Crystal record: Ga2AlN2P (Cm)

The starting structure is that of GaN (P6_3mc), with 1/3 of the Ga replaced by Al and 1/3 of the N replaced by P in one ordered arrangement.

PBE: plane-wave DFT (VASP), gave the structure
MACE-MPA-0: machine-learned potential, relaxed for itself

Computing times, on virtual CPUs of a shared server
Method | k-points | One run
PBE (VASP) | 7×7×3 | 2.8 min on 2 CPUs
SCAN (VASP) | 7×7×3 | 3.9 min on 8 CPUs
MACE-MPA-0 | n/a | under 1 s on 1 CPU
One run is the wall time to compute the 12-atom cell from scratch, at fixed geometry with those k-points, plus any analysis of its bands, orbitals and charges, which differs between methods.

The formation energy's elemental references include orthorhombic P. The hardness isn't simulated, but is estimated as 0.151 times the shear modulus, by Teter's empirical rule. In tests on known covalent crystals, that was typically within 20% of the measured hardness, and at times 50% off. It leaves out the hardening of real samples by alloying, dopants and other defects.

The crystal is monoclinic, Cm (No. 8), with a = 12.803 Å, b = 3.398 Å, c = 8.145 Å, β = 106.1°. Its sites are N 2a (0.2509, 0, 0.409), 2a (0.9397, 0, 0.745), 2a (0.6513, 0, 0.681), 2a (0.5977, 0, 0.062); Al 2a (0.4620, 0, 0.875), 2a (0.1230, 0, 0.197); P 2a (0.9899, 0, 0.346), 2a (0.3227, 0, 0.010); Ga 2a (0.3707, 0, 0.303), 2a (0.7722, 0, 0.562), 2a (0.0628, 0, 0.630), 2a (0.7071, 0, 0.928). Al has 3 N at 1.97 to 2.02 and 1 P at 2.34 to 2.35 Å.

Property | PBE | MACE-MPA-0
Formation energy (eV/atom) | −0.450 | −0.512
Bulk modulus (GPa) | 120 | 106
Vickers hardness estimate (GPa) | 11.0 | 8.6
Shear modulus (GPa) | 73 | 57

At 0 K, PBE finds no imaginary vibration at the zone centre.